Crystal record: Nb2O2I3Br (P1)

This crystal was built from NbOBr2 (C2) by replacing 75% of the Br by I in an ordered pattern.

r2SCAN+D3(BJ): meta-GGA DFT, gave the structure
HSE06+D3(BJ): hybrid DFT, relaxed for itself
rVV10: plane-wave DFT, relaxed for itself

Computing times, on virtual CPUs of a shared AMD EPYC server
Method | k-points | One run
r2SCAN+D3(BJ) | 6×4×6 | 2.5 min on 1 CPU
rVV10 | 6×4×6 | 94 s on 1 CPU
r2SCAN+D3(BJ)-ATM | 6×4×6 | 64 s on 1 CPU
DD-r2SCANH | 4×2×4 | 61 s on 2 CPUs
HSE06+D3(BJ) | 4×2×4 | 2.1 min on 1 CPU
One run is the wall time to compute the 8-atom cell from scratch, at fixed geometry with those k-points, plus any analysis of its bands, orbitals and charges, which differs between methods. One run of DD-r2SCANH leaves out the run for its permittivity. Semilocal runs correct the energies, forces and stresses of HSE06+D3(BJ) for a coarse k-mesh, and a single run's time leaves them out.

Spin-orbit coupling is left out of the properties listed below, though the crystal holds I. The formation energy's elemental references include the Br2 molecule and the I2 molecule. HSE06+D3(BJ): In tests on layered crystals, this functional made a layer's own lattice about 1% too small, and put the layers about 3% too close. The HSE06+D3(BJ) k-mesh is coarse, which can put its gap about 0.05 eV off.

Band gap (eV): r2SCAN+D3(BJ) gives 1.03, HSE06+D3(BJ) gives 1.69, rVV10 gives 0.72
Formation energy (eV/atom): r2SCAN+D3(BJ) gives −1.700, HSE06+D3(BJ) gives −1.644, rVV10 gives −1.689
Volume per atom (Å³): r2SCAN+D3(BJ) gives 26.15, HSE06+D3(BJ) gives 24.72, rVV10 gives 26.43
Bulk modulus (GPa): HSE06+D3(BJ) gives 36, rVV10 gives 34

In r2SCAN+D3(BJ) the gap is indirect; the valence edge is mainly Nb d and I p; the conduction edge is mainly Nb d.

At 0 K, r2SCAN+D3(BJ) finds no imaginary vibration at the zone centre.

The crystal is triclinic, P1 (No. 1), with a = 3.895 Å, b = 7.435 Å, c = 7.704 Å, α = 76.1°, β = 75.4°, γ = 90.0°. Its sites are O (0.466, 0.287, 0.003), (0.465, 0.711, 0.005); I (0.088, 0.064, 0.742), (0.826, 0.935, 0.267), (0.121, 0.579, 0.685); Br (0.818, 0.426, 0.292); Nb (0.998, 0.293, 0.002), (0.996, 0.706, 0.003).